Relaxed structures: In6Ga2As5Sb3

One point defect at a time was put into In6Ga2As5Sb3: Sb-on-As antisite (site 5 of 5); Sb vacancy (site 1 of 3). The perfect cell has 32 atoms. Its lattice was held, and the atoms relaxed.

In6Ga2As5Sb3 (Cm), relaxed in r2SCAN:
{"group": "Cm", "cell": {"a": 28.621, "b": 4.367, "c": 7.557, "beta": 95.0}, "sites": [["As", "2a", 0.1242, 0, 0.3785], ["As", "2a", 0.1258, 0.5, 0.8724], ["As", "2a", 0.3711, 0, 0.1276], ["As", "2a", 0.3726, 0.5, 0.6208], ["As", "2a", 0.4983, 0, 0.4984], ["Ga", "2a", 0.285, 0, 0.0978], ["Ga", "2a", 0.2863, 0.5, 0.5921], ["In", "2a", 0.0315, 0, 0.3562], ["In", "2a", 0.0333, 0.5, 0.8305], ["In", "2a", 0.1536, 0.5, 0.2186], ["In", "2a", 0.1571, 0, 0.7189], ["In", "2a", 0.3993, 0.5, 0.966], ["In", "2a", 0.4047, 0, 0.4691], ["Sb", "2a", 0.2534, 0.5, 0.2515], ["Sb", "2a", 0.2565, 0, 0.752], ["Sb", "2a", 0.4976, 0.5, 0.9997]]}

In6Ga2As5Sb3 (Cm), relaxed in PBEsol:
{"group": "Cm", "cell": {"a": 28.493, "b": 4.351, "c": 7.525, "beta": 94.97}, "sites": [["As", "2a", 0.1243, 0, 0.3786], ["As", "2a", 0.1259, 0.5, 0.8723], ["As", "2a", 0.3712, 0, 0.1278], ["As", "2a", 0.3726, 0.5, 0.6207], ["As", "2a", 0.4983, 0, 0.4982], ["Ga", "2a", 0.2849, 0, 0.098], ["Ga", "2a", 0.2861, 0.5, 0.592], ["In", "2a", 0.0315, 0, 0.3561], ["In", "2a", 0.0333, 0.5, 0.8305], ["In", "2a", 0.1535, 0.5, 0.2186], ["In", "2a", 0.1572, 0, 0.719], ["In", "2a", 0.3993, 0.5, 0.9659], ["In", "2a", 0.4048, 0, 0.4692], ["Sb", "2a", 0.2532, 0.5, 0.2513], ["Sb", "2a", 0.2565, 0, 0.7521], ["Sb", "2a", 0.4976, 0.5, 0.9998]]}

A neutral Sb-on-As antisite (site 5 of 5) in In6Ga2As5Sb3 (Cm), 32-atom cell, relaxed in r2SCAN:
32
Lattice="-0.6619 4.3666 7.5278 0.6619 4.3666 -7.5278 -14.3104 -2.1833 -0.007" pbc="T T T"
In -12.981 2.183 -4.856
As -10.345 2.183 -4.685
In -2.318 2.102 -4.04
Ga -6.008 4.367 -3.087
Sb -3.405 4.366 -2.856
In -9.656 2.169 -2.114
Sb -6.843 2.162 -1.861
Sb -6.836 6.571 -1.856
In -13.287 0 -1.289
In -13.247 4.366 -1.282
As -10.676 0.001 -0.971
As -10.627 4.367 -0.966
In -2.85 -0.001 -0.257
In -2.831 4.368 -0.151
Sb -0.069 -0.006 -0.001
Sb -0.044 4.372 0.021
Ga -6.221 2.188 0.739
Ga -6.214 6.545 0.74
As -3.775 2.175 0.964
As -3.774 6.559 0.963
In -10.075 -0.009 1.618
In -10.053 4.375 1.635
Sb -7.256 -0.003 1.858
Sb -7.222 4.369 1.889
In -13.564 2.183 2.673
As -10.949 2.183 2.848
In -2.974 2.264 3.491
As -0.332 2.205 3.74
As -0.341 6.527 3.73
Ga -6.51 4.367 4.45
As -4.057 4.366 4.674
In -10.308 2.199 5.426

A neutral Sb-on-As antisite (site 5 of 5) in In6Ga2As5Sb3 (Cm), 32-atom cell, relaxed in PBEsol:
32
Lattice="-0.6575 4.3514 7.4966 0.6575 4.3514 -7.4966 -14.2463 -2.1757 -0.0097" pbc="T T T"
In -12.92 2.176 -4.837
As -10.296 2.175 -4.665
In -2.306 2.094 -4.023
Ga -5.988 4.351 -3.078
Sb -3.392 4.351 -2.848
In -9.61 2.16 -2.105
Sb -6.811 2.153 -1.852
Sb -6.805 6.549 -1.848
In -13.231 0.001 -1.287
In -13.186 4.351 -1.28
As -10.63 0.001 -0.97
As -10.577 4.351 -0.965
In -2.837 -0.001 -0.257
In -2.822 4.352 -0.152
Sb -0.068 -0.007 0.001
Sb -0.046 4.359 0.023
Ga -6.196 2.181 0.737
Ga -6.19 6.522 0.738
As -3.755 2.166 0.961
As -3.755 6.537 0.959
In -10.034 -0.01 1.607
In -10.011 4.36 1.625
Sb -7.229 -0.003 1.846
Sb -7.196 4.354 1.879
In -13.497 2.175 2.659
As -10.892 2.175 2.836
In -2.957 2.257 3.478
As -0.328 2.198 3.723
As -0.338 6.505 3.711
Ga -6.483 4.351 4.428
As -4.036 4.351 4.654
In -10.258 2.192 5.405

A neutral Sb vacancy (site 1 of 3) in In6Ga2As5Sb3 (Cm), 32-atom cell, spin-polarized, relaxed in r2SCAN:
31
Lattice="-0.6619 4.3666 7.5278 0.6619 4.3666 -7.5278 -14.3104 -2.1833 -0.007" pbc="T T T"
As -10.315 2.147 -4.671
In -12.911 2.127 -4.344
In -2.376 2.247 -4.104
Ga -5.882 4.367 -3.093
As -3.417 4.374 -2.863
In -9.785 2.084 -2.032
Sb -6.879 2.176 -1.883
In -13.369 4.703 -1.142
In -13.716 -0.635 -1.044
As -10.92 -0.123 -0.932
As -10.683 4.368 -0.944
In -2.559 0.191 -0.38
In -2.752 4.455 -0.265
Sb -14.265 2.127 -0.196
Ga -6.174 2.187 0.691
Ga -6.11 6.631 0.665
As -3.618 6.719 0.832
As -3.698 2.25 0.904
In -10.088 -0.005 1.6
In -10.001 4.324 1.632
Sb -7.219 0.016 1.85
Sb -7.111 4.418 1.854
In -13.625 2.174 2.514
As -10.981 2.168 2.862
In -3.05 2.171 3.488
As -0.381 2.235 3.764
As -0.408 6.419 3.814
Ga -6.48 4.394 4.457
As -3.993 4.412 4.597
In -10.319 2.189 5.46
Sb -7.471 2.208 5.622

A neutral Sb vacancy (site 1 of 3) in In6Ga2As5Sb3 (Cm), 32-atom cell, spin-polarized, relaxed in PBEsol:
31
Lattice="-0.6575 4.3514 7.4966 0.6575 4.3514 -7.4966 -14.2463 -2.1757 -0.0097" pbc="T T T"
As -10.258 2.146 -4.649
In -12.851 2.127 -4.32
In -2.364 2.237 -4.095
Ga -5.865 4.345 -3.084
As -3.401 4.352 -2.848
In -9.765 2.091 -2.014
Sb -6.864 2.168 -1.875
In -13.352 4.721 -1.128
In -13.665 -0.64 -1.042
As -10.894 -0.114 -0.925
As -10.667 4.368 -0.929
In -2.49 0.17 -0.395
In -2.731 4.428 -0.26
Sb -14.183 2.118 -0.22
Ga -6.138 2.168 0.683
Ga -6.076 6.603 0.659
As -3.587 6.694 0.817
As -3.661 2.217 0.885
In -10.045 0.003 1.594
In -9.949 4.311 1.629
Sb -7.189 0.009 1.837
Sb -7.067 4.396 1.844
In -13.561 2.172 2.487
As -10.928 2.166 2.859
In -3.038 2.155 3.464
As -0.38 2.242 3.753
As -0.402 6.394 3.803
Ga -6.456 4.378 4.443
As -3.97 4.392 4.568
In -10.278 2.189 5.45
Sb -7.441 2.196 5.597
